Relaxed structures from a DFT study of Nb on In's site in In2O3 (Ia-3); C2-symmetric In site

They can include metastable forms, forms that only their symmetry keeps from distorting, and reference structures, such as a clean host or a free molecule. Many lattices were held, and may come from another functional.

A supercell with the defect (31 In, 1 Nb and 48 O atoms, charge +2), relaxed in r2SCAN:
80
Lattice="0 0 -10.1756 0 10.1756 0 10.1756 0 0" pbc="T T T"
In 2.515 2.897 -10.173
O 6.51 3.737 -9.191
O 1.42 6.493 -9.182
O 8.797 8.83 -9.195
O 3.508 1.206 -9.041
O 6.05 6.514 -8.857
O 9.192 1.422 -8.838
O 0.966 3.69 -8.834
O 8.823 6.055 -8.752
O 4.052 8.793 -8.781
O 6.387 0.972 -8.742
O 3.739 4.053 -8.742
O 1.427 9.316 -8.646
In 5.112 2.563 -7.942
In 10.141 7.6 -7.948
Nb 2.85 0 -7.632
In 7.971 0 -7.632
In 2.208 5.088 -7.632
In 7.287 5.088 -7.632
In 10.141 2.576 -7.315
In 5.112 7.614 -7.322
O 1.428 0.86 -6.616
O 4.053 1.383 -6.484
O 8.823 4.121 -6.512
O 3.74 6.124 -6.522
O 6.387 9.204 -6.521
O 6.049 3.662 -6.406
O 0.966 6.485 -6.43
O 9.192 8.754 -6.426
O 3.508 8.97 -6.223
O 8.798 1.346 -6.068
O 1.42 3.683 -6.081
O 6.51 6.439 -6.072
In 5.116 0.029 -5.085
In 2.555 2.227 -5.052
In 7.646 2.894 -5.078
In 5.099 5.112 -5.072
In 10.171 5.074 -5.078
In 2.515 7.279 -5.09
In 7.626 7.962 -5.075
In 10.156 10.162 -5.063
O 6.529 1.351 -4.119
O 3.672 3.763 -4.111
O 8.749 6.427 -4.115
O 1.442 8.832 -4.116
O 0.985 1.415 -3.775
O 4.1 6.549 -3.764
O 6.04 8.76 -3.758
O 3.756 0.968 -3.69
O 9.212 3.654 -3.747
O 6.432 4.121 -3.656
O 1.338 6.054 -3.663
O 8.831 9.192 -3.648
In 5.103 2.557 -2.88
In 0.002 7.624 -2.878
In 2.219 0 -2.544
In 7.29 0 -2.544
In 2.88 5.088 -2.544
In 7.979 5.088 -2.544
In 0.002 2.551 -2.21
In 5.103 7.619 -2.208
O 8.831 0.984 -1.439
O 1.338 4.122 -1.425
O 6.433 6.055 -1.432
O 3.756 9.208 -1.399
O 6.041 1.415 -1.33
O 4.1 3.627 -1.324
O 9.212 6.523 -1.341
O 0.985 8.761 -1.312
O 1.443 1.344 -0.971
O 8.749 3.749 -0.973
O 3.673 6.413 -0.978
O 6.528 8.824 -0.968
In 10.156 0.013 -0.024
In 7.626 2.214 -0.013
In 5.099 5.064 -0.016
In 10.171 5.102 -0.009
In 7.646 7.282 -0.009
In 2.555 7.949 -0.036
In 5.115 10.147 -0.003

A supercell with the defect (63 In, 1 Nb and 96 O atoms, charge +2), relaxed in r2SCAN:
160
Lattice="-10.1756 -10.1756 0 -10.1756 0 -10.1756 0 -10.1756 -10.1756" pbc="T T T"
O -11.545 -11.528 -19.377
O -14.299 -13.848 -19.011
O -16.611 -16.319 -18.926
In -13.064 -15.263 -17.802
In -12.372 -10.176 -17.807
In -15.268 -12.721 -17.47
In -10.21 -7.602 -17.484
O -8.742 -9.314 -16.795
O -16.297 -18.965 -16.661
O -16.608 -14.313 -16.699
O -13.908 -11.149 -16.69
O -14.296 -16.7 -16.585
O -11.134 -11.593 -16.606
O -18.939 -16.674 -16.251
O -13.839 -13.92 -16.24
O -11.545 -8.824 -16.238
In -15.236 -20.322 -15.255
In -12.706 -17.459 -15.256
In -15.255 -15.251 -15.254
In -17.812 -13.066 -15.266
In -12.724 -12.383 -15.26
In -10.179 -5.092 -15.258
In -10.191 -10.19 -15.243
In -7.621 -7.953 -15.228
O -13.835 -18.998 -14.292
O -16.678 -16.604 -14.288
O -11.6 -13.92 -14.296
O -8.728 -11.514 -14.312
O -13.827 -8.833 -14.295
O -9.195 -8.758 -13.961
O -11.144 -16.691 -13.919
O -16.24 -13.835 -13.92
O -14.291 -11.598 -13.918
O -6.426 -9.211 -13.867
O -11.142 -6.522 -13.923
O -13.915 -16.231 -13.835
O -19.009 -14.298 -13.84
O -8.837 -14.293 -13.836
O -11.516 -11.156 -13.832
In -15.248 -17.795 -13.052
In -10.175 -12.727 -13.059
In -17.467 -15.263 -12.72
In -12.372 -15.263 -12.72
In -13.063 -10.175 -12.724
In -7.966 -10.182 -12.716
In -2.887 -10.176 -12.715
In -12.377 -5.088 -12.72
In -10.175 -17.8 -12.379
In -15.248 -12.732 -12.388
In -5.089 -12.72 -12.372
In -10.176 -7.631 -12.382
O -11.517 -19.371 -11.607
O -8.837 -16.234 -11.603
O -13.915 -14.296 -11.604
O -16.601 -11.14 -11.572
O -6.426 -11.148 -11.604
O -11.526 -9.201 -11.61
O -8.833 -6.053 -11.6
O -11.144 -13.837 -11.52
O -19.37 -11.593 -11.479
O -9.201 -11.599 -11.529
O -14.313 -8.755 -11.504
O -4.116 -8.753 -11.521
O -6.064 -6.516 -11.519
O -11.143 -3.654 -11.516
O -16.679 -13.923 -11.151
O -8.755 -8.827 -11.167
O -11.605 -6.428 -11.152
O -11.6 -16.607 -11.143
O -6.514 -13.934 -11.149
O -13.834 -11.528 -11.147
O -3.652 -11.518 -11.144
In -10.191 -20.337 -10.196
In -7.658 -17.456 -10.177
In -15.255 -15.276 -10.185
In -10.178 -15.254 -10.179
In -12.706 -13.068 -10.183
In -17.797 -12.398 -10.212
In -7.632 -12.379 -10.175
In -15.236 -10.205 -10.184
In -10.182 -10.176 -10.18
In -5.089 -10.174 -10.17
In -12.721 -7.968 -10.186
In -2.549 -7.969 -10.179
In -7.636 -7.286 -10.173
In -15.262 -5.1 -10.182
In -10.179 -5.084 -10.182
In -12.721 -2.889 -10.178
O -8.741 -13.926 -9.199
O -11.615 -11.513 -9.199
O -6.516 -8.824 -9.203
O -13.839 -6.438 -9.197
O -3.663 -6.431 -9.199
O -8.763 -3.677 -9.189
O -16.841 -8.978 -9.043
O -14.296 -13.826 -8.854
O -9.209 -16.685 -8.832
O -16.297 -11.562 -8.778
O -6.062 -11.599 -8.834
O -8.841 -11.148 -8.752
O -0.959 -8.759 -8.833
O -11.172 -8.745 -8.836
O -9.206 -6.489 -8.833
O -11.528 -4.123 -8.753
O -11.521 -14.29 -8.747
O -13.977 -9.207 -8.743
O -3.733 -9.202 -8.749
O -6.432 -6.039 -8.741
O -8.742 -0.862 -8.645
In -10.178 -12.721 -7.969
In -5.093 -7.631 -7.969
In -10.209 -2.574 -7.955
In -15.235 -7.614 -7.947
In -7.972 -15.274 -7.633
Nb -17.496 -10.176 -7.632
In -12.386 -10.176 -7.632
In -7.296 -10.176 -7.632
In -7.972 -5.078 -7.63
In -2.889 -5.088 -7.637
In -10.178 -7.63 -7.295
In -5.059 -2.562 -7.316
O -13.977 -11.144 -6.521
O -8.842 -9.203 -6.511
O -11.52 -6.061 -6.516
O -1.352 -6.053 -6.51
O -6.436 -4.032 -6.513
O -9.207 -13.861 -6.431
O -11.172 -11.606 -6.428
O -6.063 -8.753 -6.43
O -4.123 -6.503 -6.428
O -9.209 -3.666 -6.431
O -6.666 -1.198 -6.221
O -6.516 -11.528 -6.061
O -11.615 -8.839 -6.064
O -8.741 -6.424 -6.064
O -3.663 -3.737 -6.067
In -12.721 -12.383 -5.078
In -10.182 -10.175 -5.084
In -5.089 -10.178 -5.094
In -7.632 -7.972 -5.089
In -2.545 -7.287 -5.085
In -10.178 -5.098 -5.084
In -5.086 -5.076 -5.082
In -7.658 -2.896 -5.086
O -8.754 -11.524 -4.096
O -6.514 -6.417 -4.114
O -1.429 -3.748 -4.112
O -6.071 -3.63 -3.762
O -4.137 -1.42 -3.76
O -11.525 -11.151 -3.654
O -6.426 -9.203 -3.66
O -9.202 -8.752 -3.734
O -3.747 -6.058 -3.659
In -10.176 -12.72 -2.881
In -5.089 -7.631 -2.892
In -7.967 -10.17 -2.547
In -7.293 -5.088 -2.544
O -3.748 -4.118 -1.429
O -6.071 -6.546 -1.325
O -8.728 -8.837 -0.951

A supercell with the defect (31 In, 1 Nb and 48 O atoms, charge +2), relaxed in HSE06:
80
Lattice="0 0 -10.1514 0 10.1514 0 10.1514 0 0" pbc="T T T"
In 2.505 2.893 -10.149
O 6.491 3.728 -9.168
O 1.414 6.48 -9.159
O 8.78 8.809 -9.171
O 3.495 1.199 -9.012
O 9.167 1.419 -8.816
O 0.963 3.685 -8.812
O 6.035 6.497 -8.835
O 4.042 8.774 -8.76
O 6.371 0.971 -8.722
O 3.727 4.039 -8.722
O 8.799 6.042 -8.732
O 1.43 9.296 -8.621
In 5.099 2.557 -7.923
In 10.114 7.58 -7.929
Nb 2.842 0 -7.614
In 7.953 0 -7.614
In 2.199 5.076 -7.614
In 7.266 5.076 -7.613
In 10.114 2.572 -7.298
In 5.098 7.595 -7.305
O 1.431 0.856 -6.605
O 4.043 1.377 -6.469
O 8.799 4.109 -6.495
O 3.728 6.112 -6.505
O 6.37 9.18 -6.505
O 6.035 3.654 -6.392
O 0.963 6.466 -6.415
O 9.167 8.733 -6.411
O 3.495 8.952 -6.215
O 8.781 1.343 -6.056
O 1.414 3.671 -6.068
O 6.492 6.424 -6.059
In 5.105 0.031 -5.073
In 7.626 2.887 -5.066
In 5.085 5.1 -5.06
In 10.144 5.061 -5.066
In 2.505 7.259 -5.078
In 7.607 7.943 -5.062
In 10.131 10.135 -5.051
In 2.549 2.22 -5.04
O 6.512 1.349 -4.108
O 3.663 3.753 -4.099
O 8.727 6.412 -4.103
O 1.437 8.808 -4.103
O 0.985 1.409 -3.768
O 4.087 6.532 -3.756
O 3.747 0.968 -3.682
O 9.187 3.646 -3.738
O 1.334 6.04 -3.655
O 6.027 8.74 -3.749
O 6.416 4.109 -3.648
O 8.808 9.168 -3.641
In 5.09 2.551 -2.873
In 0.001 7.606 -2.871
In 2.213 0 -2.538
In 7.272 0 -2.538
In 2.873 5.076 -2.538
In 7.959 5.076 -2.538
In 0 2.545 -2.205
In 5.09 7.601 -2.203
O 8.809 0.983 -1.435
O 1.333 4.111 -1.421
O 6.417 6.043 -1.428
O 3.747 9.184 -1.395
O 6.027 1.411 -1.327
O 4.087 3.62 -1.321
O 9.187 6.506 -1.338
O 0.985 8.742 -1.307
O 1.437 1.343 -0.972
O 8.727 3.74 -0.973
O 3.663 6.399 -0.977
O 6.512 8.802 -0.968
In 10.131 0.016 -0.025
In 7.607 2.209 -0.013
In 5.085 5.052 -0.016
In 10.144 5.09 -0.01
In 7.626 7.264 -0.01
In 2.549 7.931 -0.036
In 5.105 10.12 -0.003

A supercell with the defect (31 In, 1 Nb and 48 O atoms, charge +2), relaxed in PBEsol:
80
Lattice="0 0 -10.1698 0 10.1698 0 10.1698 0 0" pbc="T T T"
In 2.512 2.895 -10.167
O 6.503 3.733 -9.185
O 1.417 6.491 -9.176
O 8.791 8.825 -9.188
O 3.502 1.201 -9.033
O 6.048 6.505 -8.851
O 9.185 1.419 -8.832
O 0.966 3.69 -8.827
O 4.046 8.787 -8.775
O 6.383 0.973 -8.739
O 3.736 4.048 -8.739
O 8.818 6.053 -8.748
O 1.423 9.313 -8.64
In 5.108 2.56 -7.937
In 10.135 7.598 -7.946
Nb 2.846 0 -7.628
In 7.967 0 -7.627
In 2.205 5.085 -7.627
In 7.28 5.085 -7.627
In 10.135 2.572 -7.309
In 5.108 7.61 -7.319
O 1.425 0.858 -6.613
O 4.047 1.382 -6.482
O 8.818 4.117 -6.507
O 3.737 6.123 -6.516
O 6.383 9.197 -6.515
O 6.047 3.664 -6.403
O 0.966 6.478 -6.428
O 9.185 8.751 -6.422
O 3.503 8.969 -6.223
O 8.792 1.345 -6.066
O 1.418 3.68 -6.078
O 6.504 6.436 -6.07
In 5.112 0.031 -5.085
In 2.554 2.223 -5.05
In 7.64 2.894 -5.075
In 5.095 5.111 -5.069
In 10.164 5.071 -5.075
In 2.512 7.275 -5.089
In 7.62 7.96 -5.071
In 10.149 10.157 -5.061
O 6.522 1.351 -4.115
O 3.672 3.76 -4.107
O 8.745 6.424 -4.112
O 1.438 8.827 -4.113
O 0.986 1.412 -3.772
O 4.095 6.544 -3.762
O 6.036 8.756 -3.756
O 3.753 0.968 -3.69
O 9.204 3.654 -3.744
O 6.428 4.118 -3.655
O 1.337 6.052 -3.663
O 8.824 9.186 -3.648
In 5.099 2.555 -2.88
In 0.001 7.62 -2.879
In 2.216 0 -2.542
In 7.282 0 -2.542
In 2.879 5.085 -2.543
In 7.976 5.085 -2.543
In 0.001 2.549 -2.206
In 5.099 7.615 -2.204
O 8.824 0.984 -1.436
O 1.337 4.118 -1.422
O 6.429 6.052 -1.43
O 3.753 9.202 -1.396
O 6.036 1.412 -1.329
O 4.094 3.627 -1.324
O 9.205 6.518 -1.341
O 0.986 8.757 -1.312
O 1.439 1.343 -0.972
O 8.745 3.746 -0.973
O 3.672 6.41 -0.978
O 6.522 8.818 -0.969
In 10.149 0.013 -0.023
In 7.621 2.21 -0.013
In 5.095 5.059 -0.016
In 10.164 5.099 -0.01
In 7.64 7.276 -0.009
In 2.554 7.947 -0.035
In 5.111 10.139 0
